Relaxed structures: Al6Sb5As

In Al6Sb5As, one Sb atom in 10 (site 2 of 5) was replaced by Ge or Te. All runs used one cell of 24 atoms, in which the atoms and the lattice relaxed.

Ge substituting for Sb (site 2 of 5) in Al6Sb5As (Pm), 1 in 10, relaxed in PBEsol (VASP):
24
Lattice="7.3878 -4.2689 0.0031 -7.3878 -4.2689 -0.0031 -0.0043 -4.2689 -10.5304" pbc="T T T"
Al -0.019 -4.269 -10.492
Sb -3.655 -6.411 -7.959
Sb 3.732 -6.396 -7.956
Sb -0.044 -8.538 -7.864
Sb -0.038 -4.269 -7.834
Al -4.918 -8.538 -7.011
Al 2.468 -8.538 -7.041
Al -1.24 -6.409 -6.828
Al 6.147 -6.398 -6.825
Sb 2.49 -8.538 -4.394
As -1.257 -6.39 -4.355
As 6.131 -6.417 -4.352
Sb 2.464 -4.269 -4.37
Al -2.346 -8.538 -3.59
Al 1.106 -6.42 -3.546
Al -2.359 -4.269 -3.455
Al 1.106 -2.118 -3.546
Ge -2.433 -4.269 -0.993
Sb 1.225 -6.379 -0.876
Sb 4.918 -4.269 -0.933
Sb 1.225 -2.158 -0.876
Al -3.593 -6.261 -0.101
Al -3.593 -2.277 -0.101
Al -0.173 -4.269 -0.001

Te substituting for Sb (site 2 of 5) in Al6Sb5As (Pm), 1 in 10, relaxed in PBEsol (VASP):
24
Lattice="7.4859 -4.3196 0.0007 -7.4859 -4.3196 -0.0007 -0.0009 -4.3196 -10.4911" pbc="T T T"
Al 0.061 -8.639 -10.413
Al -0.028 -4.32 -10.417
Sb -3.704 -6.489 -7.861
Sb 3.782 -6.47 -7.86
Sb -0.04 -8.639 -7.762
Sb -0.036 -4.32 -7.77
Al 2.503 -8.639 -7.015
Al 2.488 -4.32 -6.997
Al -1.251 -6.474 -6.815
Al 6.235 -6.485 -6.814
Sb 2.504 -8.639 -4.352
Sb 2.508 -4.32 -4.353
As -1.255 -6.485 -4.331
As 6.231 -6.474 -4.33
Al -2.386 -8.639 -3.653
Al -2.376 -4.32 -3.701
Al 1.137 -6.473 -3.579
Al 1.137 -2.166 -3.579
Te -2.471 -4.32 -0.952
Sb 5.038 -4.32 -0.986
Sb 1.211 -6.501 -0.902
Sb 1.211 -2.138 -0.902
Al 3.717 -6.404 -0.027
Al 3.717 -2.235 -0.027
